Trigonal Ti2Nb3VN6 from first principles

Ti2Nb3VN6 was derived from Ti2Nb3CrN6 (P3m1; itself made from TiN by substitution) by replacing Cr by V.

How was it computed?
Structure relaxed by PBEsol in the program GPAW. Relaxed separately: the machine-learned potential SevenNet-l3i5.

Computing times, on virtual CPUs of a shared server
Method | k-points | One run
PBEsol (GPAW) | 11×11×2 | 2.4 min on 8 CPUs
LAK (VASP) | 11×11×2 | not given
SevenNet-l3i5 | n/a | 1.2 s on 1 CPU
One run is the wall time to compute the 12-atom cell from scratch, at fixed geometry with those k-points, plus any analysis of its bands, orbitals and charges, which differs between methods.

A machine-learned potential finds that this structure, once disturbed, distorts and gains at least 20 meV per atom. The density of states is a broadened average over interpolated bands, and can be 20% or more from the value at the Fermi level itself.

Where are the atoms?
The crystal is trigonal (P3m1). Its primitive cell in POSCAR format:
Ti2Nb3VN6
1.0
1.5028 0 2.6029
1.5028 0 -2.6029
0 14.9704 0
N Ti V Nb
6 2 1 3
Direct
0.6667 0.3333 0.0793
0 0 0.2383
0.3333 0.6667 0.4151
0.6667 0.3333 0.5913
0 0 0.7502
0.3333 0.6667 0.9256
0.3333 0.6667 0.1588
0.3333 0.6667 0.6708
0 0 0.0031
0.6667 0.3333 0.3266
0 0 0.5034
0.6667 0.3333 0.8377

What is known of its stability?
At 0 K, SevenNet-l3i5 finds it unstable, with imaginary vibration in a supercell of 48 atoms (down to 157i cm⁻¹).

What does the calculation predict?
Formation energy (eV/atom): PBEsol gives −1.422, SevenNet-l3i5 gives −1.204
Volume per atom (Å³): PBEsol gives 9.76, SevenNet-l3i5 gives 10.18
Bulk modulus (GPa): SevenNet-l3i5 gives 266
Density of states within 0.4 eV of E_F (states/eV per atom): PBEsol gives 0.49

It has no band gap in PBEsol, and the states at the Fermi level are mainly Nb d and V d.